Relaxed structures: NaLiTa2O4

Biaxial strain was applied to NaLiTa2O4 in the (0001) plane. Positive strain is tensile. The atoms and the rest of the lattice relaxed, so that the only stress is the imposed one.

NaLiTa2O4 (P-3m1), -0.8% biaxial strain in the (0001) plane, relaxed in PBE (VASP):
{"group": "P-3m1", "cell": {"a": 2.918, "c": 11.195}, "sites": [["Li", "1b", 0, 0, 0.5], ["Na", "1a", 0, 0, 0], ["O", "2d", "1/3", "2/3", 0.1442], ["O", "2d", "1/3", "2/3", 0.3837], ["Ta", "2d", "1/3", "2/3", 0.7363]]}

NaLiTa2O4 (P-3m1), +0.8% biaxial strain in the (0001) plane, relaxed in PBE (VASP):
{"group": "P-3m1", "cell": {"a": 2.965, "c": 11.127}, "sites": [["Li", "1b", 0, 0, 0.5], ["Na", "1a", 0, 0, 0], ["O", "2d", "1/3", "2/3", 0.1445], ["O", "2d", "1/3", "2/3", 0.3831], ["Ta", "2d", "1/3", "2/3", 0.7365]]}

NaLiTa2O4 (P-3m1), +1.6% biaxial strain in the (0001) plane, relaxed in PBE (VASP):
{"group": "P-3m1", "cell": {"a": 2.988, "c": 11.095}, "sites": [["Li", "1b", 0, 0, 0.5], ["Na", "1a", 0, 0, 0], ["O", "2d", "1/3", "2/3", 0.1446], ["O", "2d", "1/3", "2/3", 0.3827], ["Ta", "2d", "1/3", "2/3", 0.7366]]}

NaLiTa2O4 (P-3m1), +1.6% biaxial strain in the (0001) plane, other dimensions held, relaxed in PBE (VASP):
{"group": "P-3m1", "cell": {"a": 2.988, "c": 11.16}, "sites": [["Li", "1b", 0, 0, 0.5], ["Na", "1a", 0, 0, 0], ["O", "2d", "1/3", "2/3", 0.1451], ["O", "2d", "1/3", "2/3", 0.3822], ["Ta", "2d", "1/3", "2/3", 0.7366]]}
